Computed properties of Y2CuGe (Amm2)

Y2CuGe was modelled from Y2PdGe (Amm2) by replacing Pd by Au, then replacing Au by Cu.

r2SCAN: meta-GGA DFT (our DFT code), gave the structure
HSE06: hybrid DFT (our DFT code), relaxed for itself
PBEsol: plane-wave DFT (our DFT code), relaxed for itself
PET-OMAD-S: machine-learned potential, relaxed for itself

Computing times, on virtual CPUs of a shared Intel Xeon server
Method | k-points | One run
r2SCAN (our DFT code) | 8×9×9 | 2.3 min on 1 CPU
PBEsol (our DFT code) | 8×9×9 | 97 s on 1 CPU
r2SCAN+rVV10 (our DFT code) | 8×9×9 | 1.8 min on 1 CPU
r2SCAN-L (VASP) | 8×9×9 | not given
HSE06 (our DFT code) | 7×7×7 | 2.7 min on 4 CPUs
PET-OMAD-S | n/a | under 1 s on 1 CPU
One run is the wall time to compute the 4-atom cell from scratch, at fixed geometry with those k-points, plus any analysis of its bands, orbitals and charges, which differs between methods.

HSE06 tends to make a metal's bands too wide and its moments too large, so a GGA is often nearer to measurement. The density of states is a broadened average over interpolated bands, and can be 20% or more from the value at the Fermi level itself.

{"space_group": "Amm2 (No. 38)", "abc_angstrom": [4.131, 4.072, 10.737], "angles": [90, 90, 90], "sites": [["Ge", "2b", 0.5, 0, 0.5653], ["Y", "2a", 0, 0, 0.0018], ["Y", "2b", 0.5, 0, 0.2779], ["Cu", "2a", 0, 0, 0.7126]]}

Formation energy (eV/atom): r2SCAN gives −0.678, HSE06 gives −0.680, PBEsol gives −0.625, PET-OMAD-S gives −0.633
Volume per atom (Å³): r2SCAN gives 22.58, HSE06 gives 22.82, PBEsol gives 21.79, PET-OMAD-S gives 21.76
Bulk modulus (GPa): HSE06 gives 75, PBEsol gives 79, PET-OMAD-S gives 72
Density of states at E_F (states/eV per atom): r2SCAN gives 0.63, HSE06 gives 0.50, PBEsol gives 0.87
Shear modulus (GPa): HSE06 gives 51, PBEsol gives 45, PET-OMAD-S gives 39
Debye temperature from elasticity (K): HSE06 gives 347, PBEsol gives 326, PET-OMAD-S gives 303

It has no band gap in r2SCAN, and the states at the Fermi level are mainly Y d. It has none in HSE06 either.

At 0 K, r2SCAN finds no imaginary vibration at the zone centre.